Relaxed structures from a DFT study of Ir on In's site in InAs (F-43m)

They can include metastable forms and reference structures, such as a clean host or a free molecule. Learned potentials proposed many of the starting structures, and made any amorphous part.

A periodic cell (As27In26Ir, charge -4), relaxed in DD-RSH-CAM:
54
Lattice="9.1235 0 -9.1235 0 9.1235 -9.1235 9.1235 9.1235 0" pbc="T T T"
In 12.073 12.064 -18.12
In 15.272 15.314 -18.117
As 10.411 10.397 -16.959
As 13.675 13.672 -16.765
As 16.828 16.96 -16.812
In 12.076 9.259 -15.29
In 9.246 12.058 -15.289
In 18.135 15.304 -15.265
In 15.17 12.202 -15.159
In 12.158 15.142 -15.209
In 15.215 18.215 -15.197
As 10.641 7.626 -13.718
As 13.682 10.612 -13.682
As 7.591 10.687 -13.685
As 10.6 13.674 -13.694
As 16.78 13.667 -13.663
As 13.714 16.642 -13.695
In 9.124 9.142 -12.181
In 12.199 12.202 -12.198
In 15.231 15.139 -12.15
In 12.214 18.201 -12.188
In 12.144 6.136 -12.127
In 15.295 9.279 -12.059
In 18.139 12.051 -12.061
In 6.114 12.23 -12.116
In 9.237 15.308 -12.093
As 10.655 4.513 -10.646
As 7.611 7.597 -10.63
As 13.73 7.633 -10.629
As 4.552 10.68 -10.645
As 10.65 10.673 -10.639
As 13.716 13.661 -10.603
As 7.62 13.792 -10.614
As 10.61 16.931 -10.583
As 16.979 10.389 -10.39
In 15.307 12.052 -9.227
In 12.126 15.287 -9.23
In 9.125 6.024 -9.11
In 6.063 9.14 -9.113
In 12.194 9.144 -9.107
In 9.129 12.228 -9.11
Ir 9.165 18.057 -9.139
As 7.592 4.511 -7.579
As 4.527 7.622 -7.596
As 10.641 7.599 -7.597
As 7.603 10.672 -7.586
As 13.7 10.687 -7.575
As 10.642 13.786 -7.605
In 3.019 3.104 -6.09
In 6.113 6.132 -6.088
In 9.131 9.141 -6.041
As 4.566 4.613 -4.545
As 7.605 7.635 -4.503
As 10.67 10.674 -4.533

A periodic cell (As27In26Ir, charge -3, net moment 1 μB), relaxed in DD-RSH-CAM:
54
Lattice="9.1235 0 -9.1235 0 9.1235 -9.1235 9.1235 9.1235 0" pbc="T T T"
In 15.284 15.267 -18.151
In 12.108 12.121 -18.147
As 10.497 10.501 -16.863
As 16.926 16.884 -16.898
As 13.689 13.693 -16.732
In 12.106 9.219 -15.259
In 9.221 12.124 -15.254
In 18.174 15.257 -15.264
In 15.295 18.194 -15.273
In 15.179 12.18 -15.169
In 12.187 15.195 -15.186
As 10.644 7.602 -13.719
As 13.691 10.611 -13.677
As 7.609 10.663 -13.705
As 10.643 13.693 -13.683
As 16.74 13.692 -13.675
As 13.695 16.761 -13.681
In 9.133 9.129 -12.185
In 12.199 12.179 -12.188
In 15.199 15.196 -12.174
In 12.16 6.123 -12.138
In 15.28 9.225 -12.089
In 18.166 12.121 -12.101
In 6.091 12.171 -12.145
In 9.211 15.256 -12.093
In 12.096 18.187 -12.083
As 10.656 4.537 -10.643
As 7.606 7.606 -10.638
As 13.737 7.608 -10.628
As 4.533 10.656 -10.634
As 10.655 10.653 -10.643
As 7.604 13.718 -10.638
As 13.7 13.69 -10.631
As 16.89 10.502 -10.485
As 10.476 16.864 -10.461
In 15.275 12.12 -9.204
In 12.111 15.251 -9.194
Ir 9.145 0.034 -9.123
In 9.129 6.056 -9.116
In 6.058 9.128 -9.11
In 12.2 9.131 -9.117
In 9.13 12.196 -9.114
As 7.603 4.538 -7.588
As 4.524 7.602 -7.598
As 10.65 7.606 -7.594
As 7.601 10.652 -7.589
As 13.725 10.659 -7.596
As 10.659 13.711 -7.587
In 3.05 3.045 -6.073
In 6.104 6.121 -6.084
In 9.126 9.13 -6.044
As 4.569 4.587 -4.55
As 7.615 7.606 -4.508
As 10.651 10.657 -4.523

A periodic cell (As27In26Ir, charge -1, net moment 1 μB), relaxed in DD-RSH-CAM:
54
Lattice="9.1235 0 -9.1235 0 9.1235 -9.1235 9.1235 9.1235 0" pbc="T T T"
In 12.127 12.118 -18.17
In 15.261 15.257 -18.231
As 16.946 16.859 -16.937
As 10.572 10.472 -16.77
As 13.693 13.71 -16.733
In 6.174 9.121 -15.285
In 12.164 9.148 -15.186
In 9.19 12.127 -15.22
In 15.193 12.183 -15.196
In 12.181 15.216 -15.186
In 18.235 15.255 -15.247
As 10.655 7.584 -13.676
As 7.621 10.638 -13.687
As 13.68 10.655 -13.681
As 10.641 13.711 -13.669
As 16.726 13.709 -13.689
As 13.682 16.79 -13.68
In 9.132 9.108 -12.159
In 15.196 9.144 -12.175
In 6.077 12.142 -12.156
In 12.172 12.184 -12.164
In 15.183 15.215 -12.172
In 12.149 6.051 -12.139
In 18.179 12.119 -12.132
In 9.13 15.251 -12.118
As 13.688 7.586 -10.654
As 10.631 4.502 -10.632
As 7.602 7.587 -10.634
As 16.798 10.445 -10.585
As 4.542 10.635 -10.616
As 10.648 10.645 -10.642
As 7.592 13.677 -10.65
As 13.673 13.708 -10.621
As 10.407 16.86 -10.436
In 15.246 12.109 -9.183
Ir 9.128 0.117 -9.113
In 9.121 6.045 -9.118
In 6.074 9.108 -9.107
In 12.167 9.105 -9.13
In 9.121 12.172 -9.119
In 12.098 15.263 -9.125
As 7.608 4.503 -7.605
As 4.551 7.589 -7.584
As 10.637 7.587 -7.604
As 7.593 10.646 -7.595
As 13.697 10.632 -7.619
As 10.648 13.675 -7.587
In 6.09 6.051 -6.096
In 9.109 9.107 -6.077
In 12.169 12.143 -6.077
As 4.559 4.542 -4.555
As 7.583 7.583 -4.562
As 10.62 10.638 -4.552
In 12.07 9.123 -2.95

A periodic cell (As27In26Ir, net moment 2 μB), relaxed in DD-RSH-CAM:
54
Lattice="9.1235 0 -9.1235 0 9.1235 -9.1235 9.1235 9.1235 0" pbc="T T T"
As 10.5 10.517 -16.86
As 16.892 16.791 -16.878
As 13.683 13.691 -16.729
In 12.122 9.167 -15.243
In 15.195 12.167 -15.199
In 12.175 15.218 -15.198
As 10.654 7.608 -13.693
As 7.622 10.645 -13.691
As 13.683 10.635 -13.686
As 10.647 13.692 -13.686
As 16.72 13.694 -13.686
As 13.683 16.774 -13.685
In 9.131 9.117 -12.164
In 6.075 12.151 -12.168
In 12.173 12.167 -12.172
In 15.195 15.221 -12.171
In 9.108 3.04 -12.135
In 15.246 9.166 -12.128
As 13.702 7.61 -10.65
As 10.647 4.568 -10.646
As 7.601 7.603 -10.644
As 4.551 10.642 -10.624
As 10.651 10.642 -10.649
As 7.599 13.662 -10.648
As 13.683 13.693 -10.643
As 16.864 10.528 -10.518
As 10.482 16.794 -10.487
In 6.12 3.033 -9.138
In 12.124 3.027 -9.104
In 3.017 6.097 -9.104
In 9.124 6.085 -9.122
In 6.08 9.117 -9.114
In 12.169 9.116 -9.129
In 9.125 12.154 -9.121
In 6.11 15.219 -9.134
Ir 9.116 18.222 -9.129
As 7.601 4.568 -7.599
As 4.548 7.61 -7.591
As 10.645 7.604 -7.602
As 7.596 10.643 -7.596
As 13.698 10.641 -7.621
As 10.651 13.659 -7.594
In 6.149 0.019 -6.141
In 3.056 3.027 -6.072
In 9.143 3.032 -6.115
In 0.018 6.092 -6.097
In 6.078 6.094 -6.075
In 9.117 9.117 -6.079
As 4.564 4.557 -4.559
As 10.626 10.645 -4.554
As 7.596 7.608 -4.549
In 2.976 0.021 -2.978
In 3.051 6.095 -3.042
In 9.113 6.092 -3.021
